Relaxed structures: FeRhCu2

In FeRhCu2, one Fe atom in 8 was replaced by Zn or Os. All runs used one cell of 32 atoms, in which the atoms and the lattice relaxed.

FeRhCu2 (I-4m2), spin-polarized, relaxed in PBEsol:
{"group": "I-4m2", "cell": {"a": 3.674, "c": 7.142}, "sites": [["Cu", "2b", 0, 0, 0.5], ["Cu", "2d", 0, 0.5, 0.75], ["Fe", "2a", 0, 0, 0], ["Rh", "2c", 0, 0.5, 0.25]]}

Zn substituting for Fe in FeRhCu2 (I-4m2), 1 in 8, spin-polarized, relaxed in PBEsol:
{"group": "I-4m2", "cell": {"a": 7.38, "c": 14.215}, "sites": [["Cu", "2c", 0, 0.5, 0.25], ["Cu", "2d", 0, 0.5, 0.75], ["Cu", "4e", 0, 0, 0.2495], ["Cu", "8g", 0.2485, 0.2485, 0.5], ["Cu", "8i", 0, 0.2488, 0.3751], ["Cu", "8i", 0, 0.2499, 0.8749], ["Fe", "2b", 0, 0, 0.5], ["Fe", "4f", 0, 0.5, 0.5001], ["Fe", "8h", 0.2499, 0.2501, 0.25], ["Rh", "8i", 0, 0.2501, 0.6251], ["Rh", "8i", 0, 0.2523, 0.1264], ["Zn", "2a", 0, 0, 0]]}

Zn substituting for Fe in FeRhCu2 (I-4m2), 1 in 8, spin-polarized, relaxed in r2SCAN:
{"group": "I-4m2", "cell": {"a": 7.503, "c": 14.101}, "sites": [["Cu", "2c", 0, 0.5, 0.25], ["Cu", "2d", 0, 0.5, 0.75], ["Cu", "4e", 0, 0, 0.2498], ["Cu", "8g", 0.2497, 0.2497, 0.5], ["Cu", "8i", 0, 0.2494, 0.875], ["Cu", "8i", 0, 0.2495, 0.3752], ["Fe", "2b", 0, 0, 0.5], ["Fe", "4f", 0, 0.5, 0.5005], ["Fe", "8h", 0.2491, 0.2509, 0.25], ["Rh", "8i", 0, 0.2499, 0.6251], ["Rh", "8i", 0, 0.2512, 0.1264], ["Zn", "2a", 0, 0, 0]]}

Os substituting for Fe in FeRhCu2 (I-4m2), 1 in 8, spin-polarized, relaxed in PBEsol:
{"group": "I-4m2", "cell": {"a": 7.345, "c": 14.396}, "sites": [["Cu", "2c", 0, 0.5, 0.25], ["Cu", "2d", 0, 0.5, 0.75], ["Cu", "4e", 0, 0, 0.2511], ["Cu", "8g", 0.2499, 0.2499, 0], ["Cu", "8i", 0, 0.2515, 0.3753], ["Cu", "8i", 0, 0.2528, 0.8723], ["Fe", "2b", 0, 0, 0.5], ["Fe", "4f", 0, 0.5, 0.5015], ["Fe", "8h", 0.2479, 0.2521, 0.25], ["Os", "2a", 0, 0, 0], ["Rh", "8i", 0, 0.2482, 0.1257], ["Rh", "8i", 0, 0.2486, 0.6256]]}

Os substituting for Fe in FeRhCu2 (I-4m2), 1 in 8, spin-polarized, relaxed in r2SCAN:
{"group": "I-4m2", "cell": {"a": 7.432, "c": 14.397}, "sites": [["Cu", "2c", 0, 0.5, 0.25], ["Cu", "2d", 0, 0.5, 0.75], ["Cu", "4e", 0, 0, 0.2517], ["Cu", "8g", 0.2481, 0.2481, 0], ["Cu", "8i", 0, 0.2513, 0.3756], ["Cu", "8i", 0, 0.2518, 0.8724], ["Fe", "2b", 0, 0, 0.5], ["Fe", "4f", 0, 0.5, 0.5013], ["Fe", "8h", 0.248, 0.252, 0.25], ["Os", "2a", 0, 0, 0], ["Rh", "8i", 0, 0.2487, 0.1262], ["Rh", "8i", 0, 0.2495, 0.6253]]}
